Relaxed structures from a DFT study of interstitial P in Ga2O3 (C2/m)

They can include metastable forms and reference structures, such as a clean host or a free molecule. Learned potentials proposed many of the starting structures, and made any amorphous part.

A periodic cell (Ga64O96P, charge +2, atomic moments summing to 0.7 μB), relaxed in r2SCAN:
161
Lattice="0 -12.1589 0 10.8679 0 5.6456 -2.7772 -6.0795 11.2817" pbc="T T T"
Ga 0.253 -12.223 0.64
O -0.316 -4.604 1.346
O -0.291 -7.671 1.367
Ga 0.677 -6.132 1.65
Ga 0.72 -9.21 1.683
Ga 0.643 -3.069 1.659
O 3.766 -10.583 2.138
O 3.553 -7.587 2.204
O 3.553 -4.527 2.169
O 3.298 -1.192 2.497
P 1.733 -12.937 2.777
O 1.617 -11.461 3.123
O 1.19 -6.122 3.411
O 1.126 -3.224 3.436
O 1.161 -9.047 3.454
Ga 4.018 -10.598 3.956
Ga 4.029 -7.586 3.982
Ga 4.001 -4.562 3.955
O 5.024 -6.063 4.236
O 5.052 -3.056 4.205
Ga 4.165 -1.498 4.219
O 5.061 -12.098 4.287
O 5.036 -9.099 4.264
Ga 6.956 -12.134 4.602
Ga 6.941 -9.101 4.574
Ga 0.806 -7.585 4.593
Ga 6.935 -6.084 4.577
Ga 0.794 -4.669 4.596
Ga 6.963 -3.068 4.567
Ga 0.737 -13.884 4.711
Ga 0.815 -10.535 4.65
O 8.88 -12.162 5.292
O 2.723 -10.622 5.315
O 8.814 -9.127 5.284
O 2.708 -7.604 5.306
O 8.828 -6.095 5.272
O 2.701 -4.576 5.289
O 8.801 -3.063 5.274
O 2.721 -13.725 5.359
O 0.646 -12.186 5.881
O 6.763 -10.649 5.988
O 0.644 -9.105 6.02
O 6.772 -7.609 5.974
O 0.651 -6.104 5.985
O 6.764 -4.576 5.963
O 0.627 -3.11 6.03
O 6.722 -1.522 5.976
Ga 2.521 -12.171 6.691
Ga 8.585 -10.614 6.726
Ga 2.551 -9.118 6.699
Ga 8.671 -7.621 6.669
Ga 2.56 -6.106 6.684
Ga 8.65 -4.602 6.659
Ga 2.542 -3.079 6.721
Ga 8.519 -1.585 6.728
O -1.672 -13.682 6.958
O 4.426 -12.181 7.017
O 10.491 -10.677 7.012
O -1.669 -10.646 6.989
O 4.444 -9.133 7.042
O 4.455 -6.099 7.024
O -1.719 -4.59 7.045
O 4.452 -3.058 6.998
O 10.4 -1.608 6.963
O -1.708 -7.602 7.054
Ga -0.741 -15.219 7.305
Ga 5.422 -13.693 7.342
Ga -0.673 -12.168 7.257
Ga 5.428 -10.662 7.302
Ga -0.705 -9.121 7.306
Ga 5.462 -7.619 7.298
Ga -0.69 -6.093 7.271
Ga 5.458 -4.579 7.293
O 2.125 -13.692 7.84
O 8.228 -12.176 7.839
O 2.129 -10.658 7.831
O 8.288 -6.112 7.821
O 2.172 -4.592 7.835
O 8.224 -3.114 7.848
O 8.263 -9.112 7.865
O 2.167 -7.613 7.868
O -0.234 -12.174 9.044
O -0.163 -6.091 9.026
O -0.243 -15.196 9.062
O 5.942 -13.688 9.088
O 5.901 -10.657 9.076
O -0.234 -9.118 9.087
O 5.906 -7.619 9.077
O 5.904 -4.568 9.072
Ga 2.63 -13.685 9.605
Ga 8.769 -12.177 9.596
Ga 2.662 -10.674 9.581
Ga 8.795 -9.143 9.62
Ga 2.672 -7.617 9.629
Ga 8.75 -6.112 9.59
Ga 2.702 -4.564 9.58
Ga 8.748 -3.086 9.602
O 9.767 -13.716 9.845
O 3.655 -15.187 9.862
O 3.651 -12.183 9.891
O 9.812 -10.672 9.858
O 3.623 -9.151 9.939
O 9.757 -7.611 9.94
O 3.646 -6.096 9.932
O 9.742 -4.601 9.93
Ga -0.526 -16.712 10.164
Ga 5.549 -15.203 10.235
Ga -0.597 -13.683 10.235
Ga 5.565 -12.168 10.245
Ga -0.607 -10.671 10.203
Ga 5.555 -9.14 10.225
Ga -0.53 -7.591 10.18
Ga 5.557 -6.09 10.218
O 1.348 -16.705 10.861
O 7.441 -15.206 10.93
O 1.295 -13.677 10.914
O 7.457 -12.155 10.925
O 1.296 -10.662 10.873
O 7.455 -9.146 10.926
O 7.428 -6.097 10.903
O 1.338 -7.592 11.016
O -0.715 -6.059 11.514
O -0.738 -15.242 11.629
O 5.402 -13.669 11.634
O -0.756 -12.158 11.618
O 5.38 -10.634 11.643
O 5.378 -7.641 11.613
O 5.367 -4.552 11.613
O -0.741 -9.066 11.66
Ga 1.167 -9.227 12.179
Ga 1.243 -5.962 12.219
Ga 1.174 -15.144 12.301
Ga 7.275 -13.68 12.333
Ga 1.124 -12.17 12.33
Ga 7.275 -10.645 12.336
Ga 7.277 -7.632 12.261
Ga 7.258 -4.548 12.269
O 3.089 -15.163 12.602
O 3.034 -12.138 12.625
O 2.999 -9.08 12.704
O 3.077 -6.094 12.683
Ga 4.049 -16.693 12.942
Ga 4.058 -13.643 12.929
Ga 4.027 -10.62 12.929
Ga 4.093 -7.601 12.949
O 6.814 -6.094 13.366
O 6.953 -15.221 13.496
O 6.931 -12.162 13.483
O 6.946 -9.101 13.499
O 4.559 -16.713 14.71
O 4.529 -13.668 14.698
O 4.531 -10.646 14.688
O 4.548 -7.585 14.73
Ga 7.24 -6.068 15.083
Ga 7.391 -15.224 15.282
Ga 7.386 -12.161 15.257
Ga 7.383 -9.086 15.282
O 8.379 -13.693 15.541
O 8.373 -10.619 15.547
O 8.348 -16.815 15.621
O 8.345 -7.492 15.644

A periodic cell (Ga64O96P, charge +4, atomic moments summing to 0.7 μB), relaxed in r2SCAN:
161
Lattice="0 -12.1589 0 10.8679 0 5.6456 -2.7772 -6.0795 11.2817" pbc="T T T"
Ga 0.005 -12.137 0.56
O -0.293 -7.61 1.383
O -0.291 -4.54 1.382
Ga 0.689 -6.075 1.638
Ga 0.681 -2.998 1.65
Ga 0.682 -9.147 1.655
P 2.476 -12.16 2.22
O 3.541 -7.632 2.162
O 3.544 -4.526 2.162
O 3.374 -10.901 2.364
O 3.366 -1.267 2.365
O 1.369 -12.155 3.268
O 1.198 -9.144 3.416
O 1.203 -6.078 3.402
O 1.194 -3.013 3.413
Ga 4.043 -7.598 3.932
Ga 4.044 -4.562 3.933
Ga 4.119 -10.637 4.146
Ga 4.119 -1.527 4.147
O 5.067 -9.116 4.195
O 5.03 -6.08 4.233
O 5.07 -3.045 4.197
O 5.099 -12.162 4.295
Ga 0.829 -7.592 4.546
Ga 0.827 -4.567 4.543
Ga 0.77 -13.746 4.625
Ga 0.773 -10.579 4.619
Ga 6.971 -9.089 4.623
Ga 6.95 -6.08 4.576
Ga 6.974 -3.073 4.626
Ga 6.98 -12.162 4.687
O 2.713 -7.616 5.24
O 2.712 -4.541 5.239
O 2.677 -13.666 5.282
O 2.678 -10.658 5.282
O 8.822 -9.107 5.346
O 8.829 -6.083 5.297
O 8.825 -3.059 5.342
O 8.969 -12.164 5.353
O 0.624 -12.163 5.877
O 6.751 -10.647 6.022
O 0.638 -9.116 5.963
O 6.758 -7.593 5.982
O 0.658 -6.081 5.962
O 6.761 -4.571 5.984
O 0.636 -3.05 5.965
O 6.754 -1.518 6.021
Ga 2.523 -9.13 6.639
Ga 2.548 -6.082 6.575
Ga 2.525 -3.035 6.639
Ga 2.503 -12.163 6.69
Ga 8.661 -7.577 6.695
Ga 8.664 -4.579 6.695
Ga 8.54 -10.557 6.821
Ga 8.552 -1.595 6.809
O -1.697 -13.689 6.976
O 4.415 -12.165 7.004
O -1.697 -10.642 6.975
O 4.424 -9.131 6.987
O 4.405 -6.083 7.044
O 4.426 -3.036 6.99
O 10.448 -10.608 7.1
O -1.674 -7.576 7.102
O -1.675 -4.595 7.109
O 10.461 -1.528 7.081
Ga -0.708 -12.165 7.234
Ga -0.703 -15.198 7.254
Ga 5.414 -13.677 7.346
Ga 5.41 -10.65 7.346
Ga -0.703 -9.132 7.252
Ga 5.43 -7.604 7.28
Ga -0.615 -6.086 7.317
Ga 5.431 -4.565 7.28
O 2.126 -13.687 7.814
O 2.128 -10.64 7.814
O 2.121 -7.595 7.76
O 2.118 -4.571 7.759
O 8.209 -12.159 7.862
O 8.198 -9.042 7.907
O 8.288 -6.077 7.851
O 8.21 -3.11 7.902
O -0.212 -15.166 9.032
O -0.221 -12.167 9.011
O -0.206 -9.168 9.029
O 5.919 -13.682 9.1
O 5.915 -10.648 9.1
O 5.761 -7.585 9.089
O 5.766 -4.582 9.088
O -0.215 -6.086 9.18
Ga 2.715 -7.707 9.441
Ga 2.715 -4.462 9.438
Ga 2.633 -13.646 9.572
Ga 8.735 -12.161 9.625
Ga 2.634 -10.68 9.573
Ga 8.79 -9.118 9.64
Ga 8.815 -6.082 9.601
Ga 8.786 -3.047 9.638
O 3.637 -15.148 9.916
O 9.781 -13.665 9.862
O 3.65 -12.164 9.894
O 9.781 -10.658 9.864
O 3.635 -9.18 9.919
O 9.791 -7.606 9.933
O 9.788 -4.557 9.938
Ga -0.559 -16.626 10.133
Ga -0.565 -7.708 10.127
O 3.426 -6.083 10.1
Ga 5.556 -15.191 10.245
Ga -0.601 -13.645 10.181
Ga -0.599 -10.687 10.178
Ga 5.556 -9.138 10.246
Ga 5.556 -12.166 10.265
Ga 5.57 -6.083 10.262
O 1.35 -16.662 10.868
O 7.45 -15.209 10.941
O 1.29 -13.668 10.879
O 1.29 -10.656 10.879
O 7.449 -9.119 10.938
O 1.35 -7.66 10.87
O 7.463 -6.084 10.891
O 7.427 -12.163 10.953
O -0.721 -15.299 11.633
O -0.754 -12.162 11.595
O -0.719 -9.025 11.63
O 5.386 -7.614 11.616
Ga 2.036 -6.081 11.567
O 5.385 -4.552 11.615
O 5.372 -13.702 11.662
O 5.372 -10.624 11.662
O -0.835 -6.077 12.042
Ga 1.177 -15.108 12.202
Ga 1.178 -9.211 12.201
Ga 1.117 -12.157 12.312
Ga 7.32 -7.627 12.252
Ga 7.32 -4.548 12.254
Ga 7.25 -13.687 12.367
Ga 7.25 -10.646 12.366
O 3.016 -12.155 12.641
O 3.023 -15.261 12.705
O 3.024 -9.047 12.709
Ga 4.014 -13.677 12.945
Ga 4.015 -10.63 12.946
O 3.213 -6.075 12.91
Ga 4.217 -16.654 13.05
Ga 4.218 -7.651 13.052
O 6.812 -6.087 13.338
O 6.942 -15.26 13.52
O 6.914 -12.166 13.51
O 6.94 -9.075 13.516
O 4.531 -13.685 14.706
O 4.532 -10.633 14.706
O 4.657 -16.726 14.816
O 4.663 -7.593 14.817
Ga 7.219 -6.102 15.047
Ga 7.36 -15.244 15.311
Ga 7.387 -12.172 15.277
Ga 7.361 -9.103 15.306
O 8.376 -13.72 15.558
O 8.377 -10.624 15.556
O 8.349 -16.866 15.725
O 8.351 -7.489 15.698

A periodic cell (Ga32O48P, charge +1), relaxed in r2SCAN:
81
Lattice="7.5168 1.5199 -5.6385 -6.1282 7.5993 -0.0024 4.7396 7.5993 5.6432" pbc="T T T"
O 3.443 6.101 -5.272
Ga 5.328 5.962 -4.738
Ga 5.279 3.033 -4.612
Ga 2.113 9.224 -4.391
O 7.176 3.096 -4.325
O 1.144 7.665 -4.298
Ga 8.249 4.551 -3.956
Ga 2.118 6.133 -3.937
O 4.974 1.512 -3.488
O 4.915 4.585 -3.457
O 4.585 7.915 -3.191
P 3.656 9.27 -2.771
O 2.565 3.052 -2.261
O 8.751 7.571 -2.195
O 2.594 12.093 -2.173
O 2.509 6.08 -2.142
O 2.336 8.955 -1.91
Ga -0.597 9.114 -1.766
Ga 5.421 4.572 -1.697
Ga -0.683 6.022 -1.679
Ga 5.331 10.546 -1.689
Ga 5.47 7.606 -1.49
O 6.445 6.079 -1.426
O 0.315 10.666 -1.416
O 6.369 12.077 -1.389
O 0.288 4.515 -1.315
O 0.24 7.552 -1.293
O 6.481 9.108 -1.335
Ga 2.267 1.495 -1.228
Ga 2.198 4.511 -1.054
Ga 8.378 6.068 -1.05
Ga 8.37 9.101 -1.049
Ga 2.099 7.457 -0.809
Ga 2.124 10.69 -0.816
O -1.98 9.161 -0.529
O 4.095 4.578 -0.387
O 10.242 9.114 -0.366
O -1.99 6.024 -0.3
O 4.062 7.58 -0.283
O 4.119 13.679 -0.348
O 4.053 10.679 -0.228
O -3.987 7.59 0.04
O 2.048 3.02 0.346
O 8.193 7.589 0.316
O 2.023 5.994 0.426
O 8.163 10.638 0.354
O 2.032 12.225 0.389
O 1.982 9.116 0.489
Ga -2.056 7.696 0.742
Ga -2.16 10.703 0.95
Ga 3.956 15.193 1.015
Ga 3.934 6.073 1.087
Ga 3.883 9.136 1.117
Ga 3.962 12.164 1.076
O 5.833 6.095 1.339
O -0.249 10.689 1.298
O -0.353 4.54 1.449
O -0.284 7.535 1.392
O 5.811 9.129 1.374
O 5.861 12.215 1.394
Ga 6.837 7.618 1.577
Ga 6.801 10.662 1.615
Ga 0.693 6.029 1.716
Ga 0.601 9.124 1.734
Ga 0.698 12.193 1.682
O -2.236 9.156 1.998
O 3.581 4.546 2.194
O 3.532 7.586 2.217
O 3.611 13.687 2.202
O 3.557 10.661 2.259
O 1.279 15.153 3.292
O 1.178 12.123 3.447
O 1.169 9.109 3.459
Ga 4.038 7.559 3.957
Ga 4.066 10.583 3.998
Ga -2.086 12.11 3.968
O 5.069 9.064 4.245
O -1.085 13.641 4.227
Ga 0.826 13.669 4.488
Ga 0.753 10.603 4.595
O 2.685 10.601 5.252

A periodic cell (Ga64O96P, charge +3), relaxed in r2SCAN:
161
Lattice="0 -12.1589 0 10.8679 0 5.6456 -2.7772 -6.0795 11.2817" pbc="T T T"
O -0.294 -7.607 1.324
O -0.274 -10.651 1.357
O -0.301 -4.539 1.385
O -0.308 -1.531 1.39
Ga 0.676 -12.18 1.716
Ga 0.672 -9.121 1.68
Ga 0.629 -6.073 1.7
Ga 0.715 -3.033 1.663
O 3.597 -7.597 2.112
O 3.571 -4.5 2.237
O 3.572 -1.519 2.239
O 3.541 -10.659 2.266
O 1.202 -9.123 3.431
O 1.198 -6.11 3.43
O 1.191 -3.041 3.436
O 1.192 -12.169 3.475
Ga 4.043 -10.641 4.036
Ga 3.995 -7.604 3.954
Ga 4.089 -4.553 3.991
Ga 4.047 -1.515 4.015
O 5.033 -9.099 4.199
O 5.045 -6.111 4.168
O 5.031 -12.156 4.31
O 5.042 -3.029 4.314
Ga 0.824 -13.691 4.599
Ga 6.952 -12.157 4.584
Ga 0.808 -10.636 4.606
Ga 0.79 -7.615 4.608
Ga 0.817 -4.589 4.557
Ga 6.955 -3.037 4.586
Ga 6.907 -9.154 4.703
Ga 6.912 -6.057 4.701
O 2.713 -4.59 5.223
O 8.832 -12.139 5.287
O 2.693 -10.648 5.315
O 8.81 -9.156 5.333
O 2.688 -7.62 5.27
O 8.806 -6.048 5.334
O 8.82 -3.037 5.286
O 2.715 -13.697 5.366
O 0.647 -12.185 6.035
O 6.747 -10.663 6.006
O 0.64 -9.134 6
O 6.757 -7.614 6.049
O 0.638 -6.088 5.982
O 6.751 -4.551 5.997
O 0.662 -3.068 5.966
O 6.771 -1.512 6.002
Ga 2.601 -3.153 6.556
Ga 2.526 -12.133 6.673
Ga 8.661 -10.647 6.713
Ga 2.509 -9.145 6.726
Ga 8.644 -7.605 6.723
Ga 2.54 -6.149 6.655
Ga 8.654 -4.556 6.705
Ga 8.65 -1.519 6.685
O -1.723 -13.63 7.034
O -1.706 -10.617 7.036
O 4.42 -9.147 6.992
O -1.682 -7.564 7.047
O 4.454 -6.108 6.953
Ga -0.776 -15.164 7.104
O 4.398 -12.2 7.081
O -1.702 -4.548 7.078
O 4.434 -3.045 7.079
Ga 5.461 -13.691 7.334
Ga -0.7 -12.119 7.328
Ga 5.408 -10.664 7.305
Ga -0.703 -9.094 7.301
Ga 5.411 -7.628 7.335
Ga -0.659 -6.059 7.324
Ga 5.423 -4.591 7.309
O 2.234 -4.638 7.748
O 8.285 -3.039 7.845
O 1.93 -13.783 7.933
O 8.324 -12.163 7.859
O 2.14 -10.688 7.875
O 8.318 -9.129 7.863
O 2.162 -7.625 7.852
O 8.327 -6.081 7.862
O -0.15 -14.931 8.966
O 5.975 -10.576 9.044
O 6.017 -4.638 9.042
P 1.444 -14.636 9.132
O 6.036 -13.663 9.085
O -0.315 -12.153 9.13
O -0.196 -9.104 9.073
O 5.879 -7.595 9.1
O -0.199 -6.023 9.114
Ga 8.8 -12.171 9.63
Ga 2.66 -10.705 9.635
Ga 8.76 -9.129 9.64
Ga 2.663 -7.577 9.622
Ga 8.753 -6.089 9.645
Ga 2.642 -4.447 9.577
Ga 8.806 -3.045 9.592
O 3.882 -15.213 9.944
O 9.786 -13.692 9.946
O 3.767 -12.161 9.868
O 9.78 -10.644 9.922
O 3.619 -9.138 9.902
O 9.769 -7.609 9.903
O 3.609 -6.015 9.895
O 9.772 -4.571 9.931
Ga 5.737 -15.273 10.139
Ga 5.673 -12.079 10.153
Ga -0.584 -10.59 10.228
Ga -0.555 -7.601 10.233
Ga 5.532 -9.099 10.252
Ga 5.522 -6.085 10.258
Ga -0.631 -16.81 10.388
Ga -0.869 -13.532 10.352
O 1.423 -13.772 10.516
Ga 3.378 -13.671 10.819
O 7.486 -15.177 10.95
O 7.455 -12.159 10.945
O 1.319 -7.592 10.944
O 1.28 -16.716 11.012
O 1.32 -10.709 10.956
O 7.435 -9.108 10.952
O 7.439 -6.082 10.962
O -0.749 -15.129 11.579
O 5.39 -10.622 11.618
O -0.721 -9.129 11.635
O 5.367 -7.59 11.645
O 5.415 -4.576 11.638
O 5.278 -13.641 11.663
O -0.747 -12.166 11.696
O -0.754 -6.1 11.692
Ga 7.264 -13.649 12.321
Ga 7.258 -10.6 12.343
Ga 1.162 -9.081 12.327
Ga 7.268 -7.584 12.347
Ga 1.095 -15.288 12.418
Ga 1.086 -12.046 12.429
Ga 1.163 -6.1 12.365
Ga 7.252 -4.579 12.356
O 3.086 -15.06 12.535
O 3.077 -12.295 12.517
O 3.056 -9.135 12.662
O 3.058 -6.049 12.674
Ga 4.06 -16.681 12.912
Ga 4.055 -10.663 12.91
Ga 4.044 -7.592 12.952
Ga 4.213 -13.671 13.216
O 6.844 -15.173 13.464
O 6.826 -12.142 13.47
O 6.9 -9.096 13.51
O 6.906 -6.07 13.523
O 4.479 -16.671 14.704
O 4.47 -10.684 14.7
O 4.515 -7.596 14.721
O 4.634 -13.684 14.908
Ga 7.279 -15.206 15.248
Ga 7.279 -12.091 15.246
Ga 7.396 -9.085 15.277
Ga 7.408 -6.057 15.283
O 8.408 -16.656 15.52
O 8.236 -13.656 15.504
O 8.364 -10.629 15.564
O 8.409 -7.574 15.576

A periodic cell (Ga32O48P, charge +3), relaxed in r2SCAN:
81
Lattice="7.5168 1.5199 -5.6385 -6.1282 7.5993 -0.0024 4.7396 7.5993 5.6432" pbc="T T T"
O 3.406 6.076 -5.31
Ga 5.307 3.028 -4.606
Ga 5.255 6.055 -4.6
O 7.227 3.074 -4.315
O 1.14 7.652 -4.257
Ga 2.083 6.102 -3.999
Ga 2.148 9.175 -3.98
O 4.932 4.552 -3.452
O 4.894 7.623 -3.476
O 4.999 1.534 -3.431
P 3.599 12.253 -3.119
O 2.694 2.995 -2.373
O 2.596 6.086 -2.233
O 8.687 7.581 -2.159
O 2.526 9.177 -2.172
O 2.804 12.196 -1.803
Ga 5.52 4.59 -1.74
Ga 5.432 7.621 -1.729
Ga -0.564 9.072 -1.721
Ga -0.628 6.005 -1.643
Ga 5.446 10.637 -1.48
O 6.45 6.117 -1.38
O 6.434 9.135 -1.448
Ga 5.489 13.696 -1.419
O 0.338 4.458 -1.3
Ga 2.281 4.513 -1.261
O 0.341 7.536 -1.327
O 0.309 10.655 -1.319
O 6.443 12.151 -1.343
Ga 2.228 1.48 -1.235
Ga 2.223 7.593 -1.077
Ga 8.364 9.136 -1.05
Ga 2.166 10.567 -0.852
Ga 8.281 6.196 -0.841
O 4.169 4.617 -0.389
O -2.03 6.007 -0.416
O 4.095 7.636 -0.41
O -1.92 9.002 -0.395
O 10.22 9.106 -0.344
O 4.078 10.61 -0.25
O 4.093 13.733 -0.22
O 2.21 2.995 0.01
O -4.028 7.645 0.34
O 8.17 10.629 0.303
O 2.069 6.027 0.388
O 8.139 7.64 0.426
O 2.003 9.078 0.4
O 1.982 12.176 0.435
Ga -1.997 10.596 0.594
Ga 3.924 6.207 0.899
Ga -2.149 7.433 0.856
Ga 0.568 3.118 0.974
Ga 3.905 9.13 1.096
Ga 3.895 12.184 1.122
Ga 3.96 15.219 1.11
O -0.366 4.621 1.358
O 5.738 6.034 1.412
O -0.351 7.593 1.435
O 5.802 9.109 1.354
O 5.818 12.17 1.398
O -0.37 10.608 1.461
Ga 6.816 10.631 1.564
Ga 0.721 6.083 1.697
Ga 6.754 7.573 1.661
Ga 0.683 9.089 1.705
Ga 0.653 12.142 1.719
O 3.55 7.58 2.195
O 3.491 10.648 2.209
O 3.591 13.69 2.265
O -2.924 9.482 2.429
O 3.25 4.336 2.489
O 1.227 9.119 3.433
O 1.187 15.139 3.396
O 1.168 12.132 3.451
Ga 3.985 10.602 3.935
Ga 4.008 7.599 3.976
O 5.041 9.113 4.23
O -1.079 13.698 4.226
Ga 0.846 10.622 4.599
Ga 0.818 13.655 4.572
O 2.718 10.63 5.297

A periodic cell (Ga64O96P, charge +3), relaxed in r2SCAN:
161
Lattice="0 -12.1589 0 10.8679 0 5.6456 -2.7772 -6.0795 11.2817" pbc="T T T"
Ga 0.559 -9.075 0.993
O -0.312 -10.632 1.324
O -0.293 -4.558 1.387
O -0.284 -1.481 1.384
Ga 0.723 -12.128 1.683
Ga 0.706 -6.07 1.692
Ga 0.679 -3.022 1.655
O 3.533 -4.587 2.196
O 3.533 -1.494 2.18
O 3.222 -10.272 2.435
P 2.208 -9.038 2.521
O 3.239 -7.829 2.49
O 1.219 -3.029 3.406
O 1.177 -12.101 3.469
O 1.156 -6.114 3.478
O 1.431 -9.097 3.836
Ga 4.027 -4.541 3.969
Ga 4.024 -1.515 3.955
O 5.035 -12.148 4.193
Ga 4.075 -10.632 4.184
Ga 4.101 -7.57 4.236
O 5.053 -6.054 4.222
O 5.027 -3.026 4.239
O 5.061 -9.11 4.307
Ga 0.834 -13.683 4.565
Ga 6.958 -12.165 4.602
Ga 6.977 -9.116 4.624
Ga 6.97 -6.059 4.595
Ga 0.831 -4.535 4.567
Ga 6.944 -3.034 4.593
Ga 0.755 -10.717 4.786
Ga 0.739 -7.502 4.797
O 2.712 -13.659 5.276
O 8.826 -12.154 5.295
O 8.855 -9.118 5.297
O 8.824 -6.078 5.294
O 2.71 -4.566 5.281
O 8.831 -3.035 5.297
O 2.696 -10.668 5.398
O 2.696 -7.554 5.415
O 0.678 -3.035 5.936
O 0.64 -12.197 6.041
O 6.762 -10.635 5.996
O 6.756 -7.595 5.997
O 6.777 -4.55 5.983
O 6.775 -1.51 5.984
O 0.613 -9.116 6.082
O 0.633 -6.032 6.051
Ga 2.561 -3.033 6.646
Ga 2.561 -12.166 6.726
Ga 8.63 -10.646 6.705
Ga 8.607 -7.57 6.713
Ga 2.553 -6.061 6.733
Ga 8.663 -4.546 6.691
Ga 8.668 -1.51 6.689
Ga 2.506 -9.113 6.786
O -1.708 -13.695 7.032
O 4.468 -12.15 7.017
O -1.711 -10.655 7.009
O 4.435 -9.115 7.038
O -1.715 -7.604 7.009
O 10.515 -7.549 6.983
O 4.465 -6.08 7.024
O -1.715 -4.561 7.018
O 4.453 -3.035 7.027
Ga -0.686 -15.21 7.179
Ga 5.463 -13.676 7.302
Ga -0.729 -12.17 7.299
Ga 5.456 -10.627 7.338
Ga -0.753 -9.129 7.343
Ga 5.453 -7.603 7.345
Ga -0.742 -6.085 7.301
Ga 5.464 -4.554 7.301
O 2.195 -13.688 7.832
O 8.284 -9.113 7.847
O 2.197 -4.54 7.831
O 8.302 -3.025 7.846
O 8.302 -12.155 7.861
O 2.151 -10.655 7.886
O 2.147 -7.58 7.891
O 8.277 -6.054 7.863
O -0.101 -15.225 8.908
O 5.886 -13.679 9.088
O -0.213 -12.145 9.064
O 5.942 -10.634 9.099
O -0.246 -9.139 9.092
O 5.944 -7.612 9.102
O -0.212 -6.131 9.059
O 5.882 -4.559 9.088
Ga 2.765 -4.594 9.547
Ga 2.753 -13.65 9.555
Ga 8.787 -12.149 9.63
Ga 2.669 -10.626 9.628
Ga 8.75 -9.112 9.622
Ga 2.679 -7.626 9.624
Ga 8.781 -6.067 9.629
Ga 8.781 -3.029 9.615
O 9.788 -13.67 9.921
O 3.668 -12.13 9.941
O 9.795 -10.614 9.899
O 3.67 -9.128 9.926
O 9.783 -7.605 9.902
O 3.674 -6.119 9.937
O 9.784 -4.548 9.916
O 3.625 -15.2 9.997
Ga -0.532 -13.711 10.037
Ga -0.558 -16.742 10.053
Ga 5.572 -15.199 10.241
Ga 5.579 -12.152 10.242
Ga -0.611 -10.641 10.238
Ga -0.615 -7.635 10.226
Ga 5.58 -6.093 10.241
Ga 5.569 -9.126 10.261
O 1.404 -16.823 10.889
O 7.442 -15.198 10.921
O 1.387 -13.618 10.9
O 7.448 -12.162 10.939
O 1.3 -10.617 10.902
O 1.305 -7.658 10.888
O 7.443 -6.081 10.936
O 7.437 -9.125 10.951
O -0.578 -15.227 11.289
O 5.363 -13.679 11.64
O -0.754 -9.124 11.637
O -0.7 -6.026 11.648
O 5.364 -4.566 11.636
O -0.712 -12.222 11.666
O 5.368 -10.661 11.661
O 5.366 -7.598 11.658
Ga 1.378 -15.232 11.881
Ga 1.153 -12.046 12.198
Ga 1.176 -6.227 12.158
Ga 7.261 -13.678 12.312
Ga 1.113 -9.13 12.342
Ga 7.256 -4.574 12.311
Ga 7.247 -10.652 12.357
Ga 7.245 -7.608 12.352
O 2.979 -12.197 12.708
O 3.018 -9.125 12.656
O 2.989 -6.054 12.704
O 3.004 -15.207 12.755
Ga 4.019 -10.65 12.949
Ga 4.076 -16.733 12.969
Ga 4.069 -13.675 12.968
Ga 4.023 -7.602 12.952
O 6.846 -15.205 13.439
O 6.916 -12.189 13.509
O 6.907 -9.131 13.504
O 6.9 -6.074 13.496
O 4.536 -16.711 14.734
O 4.53 -13.681 14.734
O 4.518 -10.633 14.709
O 4.516 -7.592 14.714
Ga 7.318 -15.22 15.179
Ga 7.39 -12.199 15.283
Ga 7.378 -9.139 15.272
Ga 7.37 -6.083 15.268
O 8.38 -16.701 15.539
O 8.391 -13.75 15.584
O 8.374 -10.669 15.569
O 8.369 -7.603 15.56

A periodic cell (Ga32O48P, charge +3), relaxed in r2SCAN:
81
Lattice="7.5168 1.5199 -5.6385 -6.1282 7.5993 -0.0024 4.7396 7.5993 5.6432" pbc="T T T"
O 3.454 6.04 -5.254
Ga 5.487 3.029 -4.942
Ga 5.34 6.167 -4.711
O 7.242 3.035 -4.251
O 1.044 7.607 -4.21
Ga 8.249 4.56 -3.974
Ga 2.097 6.094 -3.956
Ga 2.081 9.096 -3.915
O 4.781 1.756 -3.458
O 4.965 7.544 -3.432
O 4.805 4.254 -3.349
O 2.668 3.018 -2.551
P 4.235 2.966 -2.588
O 2.585 6.052 -2.184
O 8.703 7.591 -2.213
O 2.674 9.091 -2.196
O 2.654 12.17 -2.233
Ga -0.701 6.124 -1.701
Ga 5.431 10.623 -1.687
Ga 5.416 7.578 -1.649
O 0.315 4.589 -1.422
O 6.468 6.076 -1.414
O 0.335 7.623 -1.41
O 6.421 9.103 -1.392
O 6.438 12.132 -1.383
Ga 5.59 4.521 -1.315
O 0.538 10.643 -1.312
Ga -0.548 9.177 -1.237
Ga 8.374 6.072 -1.073
Ga 8.324 9.098 -1.099
Ga 2.385 10.64 -1.061
Ga 2.259 7.603 -1.033
Ga 2.133 1.387 -0.894
Ga 2.143 4.683 -0.916
O -2.023 6.101 -0.379
O 10.277 9.07 -0.379
O 4.104 13.668 -0.372
O 4.069 4.586 -0.269
O 4.108 7.556 -0.334
O 4.165 10.635 -0.318
O -2.088 9.049 -0.229
O 2.019 3.042 0.245
O 8.19 10.642 0.249
O 2.061 12.182 0.345
O 2.008 6.098 0.397
O -4.123 7.532 0.398
O 8.198 7.64 0.359
O 2.066 9.092 0.353
Ga 3.945 15.117 0.936
Ga 3.937 6.081 1.101
Ga -2.226 7.582 1.123
Ga 3.906 9.086 1.055
Ga -2.222 10.636 1.119
Ga 3.885 12.176 1.064
O -0.285 10.621 1.337
Ga 6.656 10.641 1.274
O -0.327 4.524 1.382
O 5.866 6.058 1.374
O -0.305 7.625 1.37
O 5.804 9.064 1.361
O 5.788 12.213 1.358
Ga 0.649 6.083 1.678
Ga 6.864 7.58 1.672
Ga 0.755 9.114 1.678
Ga 0.74 12.139 1.671
O 3.542 4.551 2.228
O 3.559 7.584 2.217
O -2.647 9.121 2.225
O 3.556 10.637 2.187
O 3.521 13.725 2.194
O 1.246 9.113 3.429
O 1.213 12.146 3.441
O 1.161 15.224 3.465
Ga 4.108 7.567 3.94
Ga 4.073 10.669 3.923
Ga -2.073 12.132 3.977
O 5.04 9.135 4.265
O -1.067 13.643 4.285
Ga 0.812 10.636 4.549
Ga 0.826 13.658 4.583
O 2.753 10.684 5.278
